Relaxed structures: ZnAg3

Films of ZnAg3 with (0001) faces were cut to different thicknesses. Each has the bulk's composition, and bare surfaces. The in-plane lattice was held at the bulk's, and all atoms relaxed.

The (0001) surface of ZnAg3 (P63/mmc), 4.6 Å film, relaxed in r2SCAN (VASP):
8
Lattice="5.7048 0 0 -2.8524 4.9405 0 0 0 15.3163" pbc="T T F"
Ag 1.431 0.826 6.469
Ag 4.274 0.826 6.469
Ag 2.852 3.289 6.469
Zn 0 3.294 6.593
Zn 2.852 1.647 8.723
Ag 0 1.652 8.848
Ag -1.422 4.115 8.848
Ag 1.422 4.115 8.848

The (0001) surface of ZnAg3 (P63/mmc), 4.6 Å film, relaxed in PBEsol (VASP):
8
Lattice="5.6361 0 0 -2.818 4.881 0 0 0 15.3163" pbc="T T F"
Ag 1.413 0.816 6.479
Ag 4.223 0.816 6.479
Ag 2.818 3.249 6.479
Zn 0 3.254 6.6
Zn 2.818 1.627 8.716
Ag 0 1.632 8.837
Ag -1.405 4.065 8.837
Ag 1.405 4.065 8.837

The (0001) surface of ZnAg3 (P63/mmc), 6.9 Å film, relaxed in r2SCAN (VASP):
12
Lattice="5.7048 0 0 -2.8524 4.9405 0 0 0 17.6325" pbc="T T F"
Ag 1.437 0.83 6.43
Ag 4.268 0.83 6.43
Ag 2.852 3.281 6.43
Zn 0 3.294 6.465
Zn 2.852 1.647 8.816
Ag 0 1.656 8.816
Ag -1.418 4.112 8.816
Ag 1.418 4.112 8.816
Ag 1.437 0.83 11.203
Ag 4.268 0.83 11.203
Zn 0 3.294 11.167
Ag 2.852 3.281 11.203

The (0001) surface of ZnAg3 (P63/mmc), 6.9 Å film, relaxed in PBEsol (VASP):
12
Lattice="5.6361 0 0 -2.818 4.881 0 0 0 17.6325" pbc="T T F"
Ag 1.419 0.819 6.465
Ag 4.217 0.819 6.465
Ag 2.818 3.242 6.465
Zn 0 3.254 6.502
Ag 0 1.634 8.816
Zn 2.818 1.627 8.816
Ag -1.403 4.064 8.816
Ag 1.403 4.064 8.816
Zn 0 3.254 11.131
Ag 1.419 0.819 11.167
Ag 4.217 0.819 11.167
Ag 2.818 3.242 11.167

The (0001) surface of ZnAg3 (P63/mmc), 9.3 Å film, relaxed in r2SCAN (VASP):
16
Lattice="5.7048 0 0 -2.8524 4.9405 0 0 0 19.9488" pbc="T T F"
Ag 1.436 0.829 6.447
Ag 4.269 0.829 6.447
Ag 2.852 3.282 6.447
Zn 0 3.294 6.468
Zn 2.852 1.647 8.814
Ag 0 1.659 8.802
Ag -1.416 4.111 8.802
Ag 1.416 4.111 8.802
Ag 1.436 0.829 11.146
Ag 4.268 0.829 11.146
Zn 0 3.294 11.135
Ag 2.852 3.282 11.146
Zn 2.852 1.647 13.48
Ag 0 1.658 13.502
Ag -1.416 4.111 13.502
Ag 1.416 4.111 13.502

The (0001) surface of ZnAg3 (P63/mmc), 9.3 Å film, relaxed in PBEsol (VASP):
16
Lattice="5.6361 0 0 -2.818 4.881 0 0 0 19.9488" pbc="T T F"
Ag 1.418 0.819 6.487
Ag 4.218 0.819 6.487
Ag 2.818 3.243 6.487
Zn 0 3.254 6.519
Ag 0 1.637 8.816
Zn 2.818 1.627 8.826
Ag -1.4 4.063 8.816
Ag 1.4 4.063 8.816
Ag 1.418 0.818 11.132
Ag 4.219 0.818 11.132
Ag 2.818 3.244 11.132
Zn 0 3.254 11.123
Zn 2.818 1.627 13.43
Ag 0 1.638 13.462
Ag -1.4 4.062 13.462
Ag 1.4 4.062 13.462

The (0001) surface of ZnAg3 (P63/mmc), 11.6 Å film, relaxed in r2SCAN (VASP):
20
Lattice="5.7048 0 0 -2.8524 4.9405 0 0 0 22.265" pbc="T T F"
Ag 1.436 0.829 6.422
Ag 4.269 0.829 6.422
Zn 0 3.294 6.412
Ag 2.852 3.282 6.422
Zn 2.852 1.647 8.769
Ag 0 1.661 8.785
Ag -1.414 4.11 8.785
Ag 1.414 4.11 8.785
Ag 1.443 0.833 11.133
Ag 4.262 0.833 11.133
Zn 0 3.294 11.133
Ag 2.852 3.275 11.133
Zn 2.852 1.647 13.496
Ag 0 1.661 13.48
Ag -1.414 4.11 13.48
Ag 1.414 4.11 13.48
Ag 1.436 0.829 15.843
Ag 4.269 0.829 15.843
Ag 2.852 3.282 15.843
Zn 0 3.294 15.853

The (0001) surface of ZnAg3 (P63/mmc), 11.6 Å film, relaxed in PBEsol (VASP):
20
Lattice="5.6361 0 0 -2.818 4.881 0 0 0 22.265" pbc="T T F"
Ag 1.418 0.819 6.476
Ag 4.218 0.819 6.476
Ag 2.818 3.243 6.476
Zn 0 3.254 6.484
Ag 0 1.639 8.81
Zn 2.818 1.627 8.796
Ag -1.399 4.062 8.81
Ag 1.399 4.062 8.81
Ag 1.423 0.822 11.133
Ag 4.213 0.822 11.133
Ag 2.818 3.237 11.133
Zn 0 3.254 11.133
Ag 0 1.639 13.455
Zn 2.818 1.627 13.469
Ag -1.399 4.062 13.455
Ag 1.399 4.062 13.455
Ag 1.418 0.819 15.789
Ag 4.218 0.819 15.789
Ag 2.818 3.243 15.789
Zn 0 3.254 15.781
